Trigonal Ti2Ta from first principles

The starting structure is that of Ti (P6/mmm), with 1/3 of the Ti replaced by Ta in one ordered arrangement.

How was it computed?
Structure relaxed by PBEsol in the program GPAW. Relaxed separately: the machine-learned potential PET-MAD-S 1.6, r2SCAN+rVV10 (VASP) and optB88-vdW (VASP).

Computing times, on virtual CPUs of a shared server
Method | k-points | One run
PBEsol (GPAW) | 8×8×3 | 4 min on 8 CPUs
optB88-vdW (VASP) | 8×8×3 | not given
r2SCAN+rVV10 (VASP) | 8×8×3 | not given
PET-MAD-S 1.6 | n/a | under 1 s on 1 CPU
One run is the wall time to compute the 12-atom cell from scratch, at fixed geometry with those k-points, plus any analysis of its bands, orbitals and charges, which differs between methods.

The density of states is a broadened average over interpolated bands, and can be 20% or more from the value at the Fermi level itself. A review of the runs doubts the volume per atom, density of states and formation energy from r2SCAN+rVV10 (VASP), as this method may have relaxed the cell to another structure than the given one.

Where are the atoms?
The crystal is trigonal (P3m1). Its primitive cell in POSCAR format:
Ti2Ta
1.0
4.5557 0 0
-2.2779 3.9454 0
0 0 11.2677
Ti Ta
8 4
Direct
0.3333 0.6667 0.0037
0.6667 0.3333 0.0963
0.3333 0.6667 0.251
0 0 0.3945
0.3333 0.6667 0.4977
0.6667 0.3333 0.604
0 0 0.6517
0 0 0.905
0 0 0.1496
0.6667 0.3333 0.3538
0.3333 0.6667 0.7489
0.6667 0.3333 0.8438

What does the calculation predict?
Formation energy (eV/atom): PBEsol gives 0.080, PET-MAD-S 1.6 gives 0.070, r2SCAN+rVV10 gives 0.084, optB88-vdW gives 0.071
Volume per atom (Å³): PBEsol gives 16.88, PET-MAD-S 1.6 gives 17.39, r2SCAN+rVV10 gives 17.32, optB88-vdW gives 17.28
Bulk modulus (GPa): PET-MAD-S 1.6 gives 122
Density of states within 0.4 eV of E_F (states/eV per atom): PBEsol gives 1.59, r2SCAN+rVV10 gives 1.15, optB88-vdW gives 1.63

It has no band gap in PBEsol, and the states at the Fermi level are mainly Ti d.

What is known of its stability?
At 0 K, PET-MAD-S 1.6 finds a vibration that is very soft or unstable. In PBEsol it is unstable against its elements.